Relaxed structures: GaAl2As3

Films of GaAl2As3 were cut with (010) or (100) faces. Each has the bulk's composition, and bare surfaces. Indices refer to the conventional cell of the ordered crystal (Pmn21). On the cubic axes of the simpler crystal in which Al and Ga aren't told apart, (010) is of the type {110} and (100) is of the type {110}. The in-plane lattice was held at the bulk's, and all atoms relaxed.

The (010) surface of GaAl2As3 (Pmn21), 12.1 Å film, relaxed in HSE06:
12
Lattice="5.6781 0 0 0 4.0196 0 0 0 23.0639" pbc="T T F"
As 4.199 2.01 6.292
Al 5.35 0 6.999
Al 2.951 2.01 8.414
As 1.534 0 8.545
As 4.332 2.01 10.482
Ga 0.089 0 10.571
Ga 2.928 2.01 12.493
As 1.493 0 12.582
As 4.373 2.01 14.518
Al 0.112 0 14.65
Al 2.511 2.01 16.065
As 1.359 0 16.772

The (010) surface of GaAl2As3 (Pmn21), 12.1 Å film, relaxed in PBEsol:
12
Lattice="5.6622 0 0 0 4.011 0 0 0 23.0639" pbc="T T F"
As 4.175 2.006 6.287
Al 5.319 0 7.033
Al 2.951 2.006 8.419
As 1.534 0 8.564
As 4.329 2.006 10.483
Ga 0.094 0 10.58
Ga 2.925 2.006 12.484
As 1.498 0 12.581
As 4.365 2.006 14.5
Al 0.12 0 14.645
Al 2.488 2.006 16.031
As 1.344 0 16.776

The (010) surface of GaAl2As3 (Pmn21), 12.1 Å film, relaxed in r2SCAN:
12
Lattice="5.6697 0 0 0 4.0139 0 0 0 23.0639" pbc="T T F"
As 4.191 2.007 6.302
Al 5.345 0 6.993
Al 2.945 2.007 8.423
As 1.528 0 8.548
As 4.328 2.007 10.488
Ga 0.089 0 10.573
Ga 2.924 2.007 12.491
As 1.493 0 12.576
As 4.363 2.007 14.516
Al 0.11 0 14.641
Al 2.51 2.007 16.071
As 1.357 0 16.762

The (100) surface of GaAl2As3 (Pmn21), 12.1 Å film, relaxed in HSE06:
36
Lattice="12.0617 0 0 0 5.6781 0 0 0 23.0578" pbc="T T F"
As 3.015 4.322 6.278
As 7.037 4.324 6.284
As 11.058 4.332 6.27
Ga 1.001 3.151 6.968
Al 5.028 3.171 6.993
Al 9.049 3.168 6.983
Al 3.017 5.562 8.408
Al 7.037 5.564 8.409
Ga 11.058 5.568 8.418
As 1.009 1.307 8.545
As 5.027 1.309 8.541
As 9.043 1.315 8.543
As 3.021 4.183 10.478
As 7.034 4.182 10.48
As 11.051 4.177 10.486
Al 5.026 2.744 10.563
Al 9.042 2.745 10.566
Ga 1.005 2.753 10.565
Al 3.019 5.584 12.491
Al 7.035 5.584 12.495
Ga 11.057 5.592 12.493
As 1.011 1.338 12.572
As 5.027 1.343 12.578
As 9.04 1.344 12.58
As 7.035 4.148 14.516
As 11.053 4.146 14.513
As 3.019 4.154 14.515
Ga 1.004 2.729 14.639
Al 5.024 2.725 14.648
Al 9.045 2.723 14.65
Al 3.013 0.329 16.075
Al 7.034 0.332 16.065
Ga 11.061 0.312 16.09
As 1.004 1.493 16.788
As 5.025 1.485 16.774
As 9.046 1.483 16.78

The (100) surface of GaAl2As3 (Pmn21), 12.1 Å film, relaxed in PBEsol:
36
Lattice="12.0387 0 0 0 5.6622 0 0 0 23.0578" pbc="T T F"
As 3.001 4.314 6.273
As 7.025 4.32 6.275
As 11.044 4.336 6.277
Ga 0.997 3.154 6.998
Al 5.016 3.178 7.023
Al 9.035 3.176 7.014
Al 3.005 5.537 8.41
Al 7.026 5.539 8.408
Ga 11.041 5.548 8.429
As 5.016 1.295 8.549
As 1.004 1.303 8.559
As 9.03 1.301 8.552
As 3.011 4.164 10.476
As 7.021 4.164 10.475
As 11.033 4.166 10.487
Ga 1 2.745 10.57
Al 5.015 2.728 10.567
Al 9.028 2.732 10.571
Al 3.011 5.563 12.487
Al 7.024 5.559 12.491
Ga 11.039 5.576 12.488
As 1.006 1.335 12.571
As 5.018 1.333 12.583
As 9.027 1.333 12.582
As 3.008 4.132 14.506
As 7.023 4.126 14.509
As 11.035 4.134 14.499
Ga 0.998 2.717 14.629
Al 5.013 2.708 14.65
Al 9.034 2.706 14.648
Al 3.003 0.345 16.044
Al 7.023 0.347 16.035
Ga 11.042 0.322 16.06
As 0.995 1.505 16.78
As 5.014 1.489 16.783
As 9.038 1.483 16.784

The (100) surface of GaAl2As3 (Pmn21), 12.1 Å film, relaxed in r2SCAN:
36
Lattice="12.0449 0 0 0 5.6697 0 0 0 23.0578" pbc="T T F"
As 3.005 4.313 6.287
As 7.028 4.314 6.291
As 11.047 4.331 6.283
Ga 0.997 3.148 6.973
Al 5.018 3.16 6.983
Al 9.04 3.16 6.975
Al 3.01 5.554 8.414
Al 7.029 5.556 8.414
Ga 11.044 5.563 8.429
As 1.006 1.309 8.548
As 5.019 1.307 8.539
As 9.033 1.314 8.54
As 3.015 4.176 10.483
As 7.025 4.175 10.484
As 11.037 4.174 10.491
Al 5.018 2.739 10.562
Al 9.032 2.741 10.565
Ga 1.001 2.751 10.565
Al 3.013 5.575 12.493
Al 7.027 5.574 12.496
Ga 11.044 5.586 12.493
As 1.008 1.339 12.567
As 5.02 1.34 12.574
As 9.03 1.341 12.575
As 3.012 4.149 14.517
As 7.026 4.142 14.519
As 11.039 4.144 14.51
Ga 1.001 2.728 14.629
Al 5.016 2.721 14.644
Al 9.035 2.72 14.644
Al 3.004 0.325 16.083
Al 7.026 0.326 16.075
Ga 11.047 0.313 16.085
As 0.997 1.496 16.775
As 5.017 1.479 16.767
As 9.04 1.478 16.771
